Ca3YLu2Rh6 (Cmmm)

This crystal was derived from CaYRh2 (P4/mmm) by replacing 66.7% of the Y by Lu in an ordered pattern.

r2SCAN: meta-GGA DFT, gave the structure
HSE06: hybrid DFT, relaxed for itself
PBEsol: plane-wave DFT, relaxed for itself
PET-OMAD-S: machine-learned potential, relaxed for itself

Computing times, on virtual CPUs of a shared AMD EPYC server
Method | k-points | One run
r2SCAN | 6×4×6 | 2 min on 1 CPU
PBEsol | 6×4×6 | 82 s on 1 CPU
r2SCAN+D3(BJ)-ATM | 6×4×6 | 82 s on 1 CPU
HSE06 | 6×4×6 | 1.7 min on 8 CPUs
PET-OMAD-S | n/a | under 1 s on 1 CPU
One run is the wall time to compute the 12-atom cell from scratch, at fixed geometry with those k-points, plus any analysis of its bands, orbitals and charges, which differs between methods.

HSE06 tends to make a metal's bands too wide and its moments too large, so a GGA is often nearer to measurement. The density of states is a broadened average over interpolated bands, and can be 20% or more from the value at the Fermi level itself.

data_Ca3YLu2Rh6
_symmetry_space_group_name_H-M 'Cmmm'
_symmetry_Int_Tables_number 65
_cell_length_a 4.769
_cell_length_b 14.319
_cell_length_c 6.803
_cell_angle_alpha 90
_cell_angle_beta 90
_cell_angle_gamma 90
loop_
_atom_site_label
_atom_site_fract_x
_atom_site_fract_y
_atom_site_fract_z
Ca1 0 0.3334 0
Ca2 0 0 0
Lu1 0 0.3325 0.5
Y1 0 0 0.5
Rh1 0 0.1683 0.2692
Rh2 0 0.5 0.268

At 0 K, r2SCAN finds no imaginary vibration at the zone centre.

Property | Method and value
Formation energy (eV/atom) | r2SCAN gives −0.685, HSE06 gives −0.798, PBEsol gives −0.594, PET-OMAD-S gives −0.580
Volume per atom (Å³) | r2SCAN gives 19.36, HSE06 gives 19.51, PBEsol gives 18.85, PET-OMAD-S gives 18.89
Bulk modulus (GPa) | PBEsol gives 96, PET-OMAD-S gives 88
Density of states within 0.4 eV of E_F (states/eV per atom) | r2SCAN gives 0.36, HSE06 gives 0.27, PBEsol gives 0.38
Shear modulus (GPa) | PBEsol gives 43, PET-OMAD-S gives 36
Debye temperature from elasticity (K) | PBEsol gives 277, PET-OMAD-S gives 256

It has no band gap in r2SCAN. It has none in HSE06 either.